Relaxed structures: Ba3Ga4Ge2

Biaxial strain was applied to Ba3Ga4Ge2 in the (001) plane. Positive strain is tensile. Indices refer to the conventional cell of the ordered crystal (C2/m). The atoms and the rest of the lattice relaxed, so that the only stress is the imposed one.

Ba3Ga4Ge2 (C2/m), -1.5% biaxial strain in the (001) plane, relaxed in r2SCAN (VASP) (doubtful):
{"group": "C2/m", "cell": {"a": 12.526, "b": 4.306, "c": 9.172, "beta": 92.11}, "sites": [["Ba", "2a", 0, 0, 0], ["Ba", "4i", 0.1703, 0.5, 0.6662], ["Ga", "4i", 0.0544, 0, 0.3915], ["Ga", "4i", 0.2261, 0.5, 0.054], ["Ge", "4i", 0.1104, 0.5, 0.2753]]}

Ba3Ga4Ge2 (C2/m), -1.5% biaxial strain in the (001) plane, relaxed in PBEsol (GPAW):
{"group": "C2/m", "cell": {"a": 12.353, "b": 4.306, "c": 9.116, "beta": 93.31}, "sites": [["Ba", "2a", 0, 0, 0], ["Ba", "4i", 0.17, 0.5, 0.6663], ["Ga", "4i", 0.0545, 0, 0.3909], ["Ga", "4i", 0.2257, 0.5, 0.0549], ["Ge", "4i", 0.1103, 0.5, 0.2752]]}

Ba3Ga4Ge2 (C2/m), -0.75% biaxial strain in the (001) plane, relaxed in r2SCAN (VASP) (doubtful):
{"group": "C2/m", "cell": {"a": 12.621, "b": 4.339, "c": 9.139, "beta": 92.12}, "sites": [["Ba", "2a", 0, 0, 0], ["Ba", "4i", 0.1703, 0.5, 0.666], ["Ga", "4i", 0.0541, 0, 0.3909], ["Ga", "4i", 0.2262, 0.5, 0.0537], ["Ge", "4i", 0.1108, 0.5, 0.2758]]}

Ba3Ga4Ge2 (C2/m), -0.75% biaxial strain in the (001) plane, relaxed in PBEsol (GPAW):
{"group": "C2/m", "cell": {"a": 12.447, "b": 4.339, "c": 9.08, "beta": 93.28}, "sites": [["Ba", "2a", 0, 0, 0], ["Ba", "4i", 0.1701, 0.5, 0.6661], ["Ga", "4i", 0.0541, 0, 0.3902], ["Ga", "4i", 0.2259, 0.5, 0.0545], ["Ge", "4i", 0.1106, 0.5, 0.2757]]}

Ba3Ga4Ge2 (C2/m), +0.75% biaxial strain in the (001) plane, relaxed in r2SCAN (VASP) (doubtful):
{"group": "C2/m", "cell": {"a": 12.812, "b": 4.404, "c": 9.074, "beta": 92.13}, "sites": [["Ba", "2a", 0, 0, 0], ["Ba", "4i", 0.1702, 0.5, 0.6656], ["Ga", "4i", 0.0531, 0, 0.3892], ["Ga", "4i", 0.2285, 0.5, 0.0554], ["Ge", "4i", 0.1109, 0.5, 0.2759]]}

Ba3Ga4Ge2 (C2/m), +0.75% biaxial strain in the (001) plane, relaxed in PBEsol (GPAW):
{"group": "C2/m", "cell": {"a": 12.635, "b": 4.404, "c": 9.012, "beta": 93.22}, "sites": [["Ba", "2a", 0, 0, 0], ["Ba", "4i", 0.1698, 0.5, 0.6661], ["Ga", "4i", 0.0548, 0, 0.3902], ["Ga", "4i", 0.2268, 0.5, 0.0546], ["Ge", "4i", 0.1105, 0.5, 0.2758]]}

Ba3Ga4Ge2 (C2/m), +1.5% biaxial strain in the (001) plane, relaxed in r2SCAN (VASP) (doubtful):
{"group": "C2/m", "cell": {"a": 12.908, "b": 4.437, "c": 9.042, "beta": 92.12}, "sites": [["Ba", "2a", 0, 0, 0], ["Ba", "4i", 0.1702, 0.5, 0.6656], ["Ga", "4i", 0.0537, 0, 0.3895], ["Ga", "4i", 0.2288, 0.5, 0.0555], ["Ge", "4i", 0.1107, 0.5, 0.2758]]}

Ba3Ga4Ge2 (C2/m), +1.5% biaxial strain in the (001) plane, relaxed in PBEsol (GPAW):
{"group": "C2/m", "cell": {"a": 12.729, "b": 4.437, "c": 8.979, "beta": 93.18}, "sites": [["Ba", "2a", 0, 0, 0], ["Ba", "4i", 0.1699, 0.5, 0.6659], ["Ga", "4i", 0.0557, 0, 0.3909], ["Ga", "4i", 0.2276, 0.5, 0.0551], ["Ge", "4i", 0.1099, 0.5, 0.2753]]}

Ba3Ga4Ge2 (C2/m), +1.5% biaxial strain in the (001) plane, other dimensions held, relaxed in r2SCAN (VASP):
{"group": "C2/m", "cell": {"a": 12.907, "b": 4.437, "c": 9.107, "beta": 92.17}, "sites": [["Ba", "2a", 0, 0, 0], ["Ba", "4i", 0.1702, 0.5, 0.6657], ["Ga", "4i", 0.0533, 0, 0.3894], ["Ga", "4i", 0.2284, 0.5, 0.055], ["Ge", "4i", 0.1112, 0.5, 0.2762]]}

Ba3Ga4Ge2 (C2/m), +1.5% biaxial strain in the (001) plane, other dimensions held, relaxed in PBEsol (GPAW):
{"group": "C2/m", "cell": {"a": 12.729, "b": 4.437, "c": 9.047, "beta": 93.31}, "sites": [["Ba", "2a", 0, 0, 0], ["Ba", "4i", 0.1698, 0.5, 0.6662], ["Ga", "4i", 0.055, 0, 0.3903], ["Ga", "4i", 0.2274, 0.5, 0.055], ["Ge", "4i", 0.1105, 0.5, 0.2758]]}
